Crystal record: TiCo5In2N2 (I4/mmm)

TiCo5In2N2 was modelled from Ti3InN (Pm-3m) by replacing 83.3% of the Ti by Co in an ordered pattern.

The DFT code relaxed the cell in PBEsol, with the DFT code's soft PAW datasets, plane waves to 420 eV, Gaussian smearing of 0.1 eV. That geometry also served for the hybrid HSE06. A copy was also relaxed with the machine-learned potential SevenNet-l3i5.

Computing times, on virtual CPUs of a shared Intel Xeon (Granite Rapids) server
Method | k-points | One run
PBEsol | 8×8×8 | 2.9 min on 2 CPUs
HSE06 | 4×4×4 | 1.9 min on 6 CPUs
SevenNet-l3i5 | n/a | under 1 s on 1 CPU
One run is the wall time to compute the 10-atom cell from scratch, at fixed geometry with those k-points, plus any analysis of its bands, orbitals and charges, which differs between methods.

The density of states is a broadened average over interpolated bands, and can be 20% or more from the value at the Fermi level itself. Bulk TiCo5In2N2 was computed with parallel spins. At its relaxed geometry under PBEsol, the lower of two antiparallel starts ends about 40 meV per magnetic atom higher, and no other order was tried.

The crystal is tetragonal (I4/mmm). Its primitive cell in POSCAR format:
TiCo5In2N2
1.0
3.8559 0 3.8626
0 3.8626 3.8626
-3.8559 0 3.8626
N Ti Co In
2 1 5 2
Direct
0.2576 0.5 0.7424
0.7424 0.5 0.2576
0 0.5 0
0.5 0.5 0.5
0 0.5 0.5
0.5 0.5 0
0.5 0 0
0 0 0.5
0 0 0
0.5 0 0.5

At 0 K, PBEsol finds no imaginary vibration at the zone centre. Its PBEsol energy of mixing from Ti3InN and Co3InN in the Pm-3m structure is +9 meV/atom.

Property | Method and value
Formation energy (eV/atom) | PBEsol gives −0.268, SevenNet-l3i5 gives −0.225
Spin moment per atom (μB) | PBEsol gives 0.49, HSE06 gives 0.70
Volume per atom (Å³) | PBEsol gives 11.51, SevenNet-l3i5 gives 11.93
Bulk modulus (GPa) | SevenNet-l3i5 gives 217
Density of states within 0.4 eV of E_F (states/eV per atom) | PBEsol gives 0.77

It has no band gap in PBEsol, and the states at the Fermi level are mainly Co d.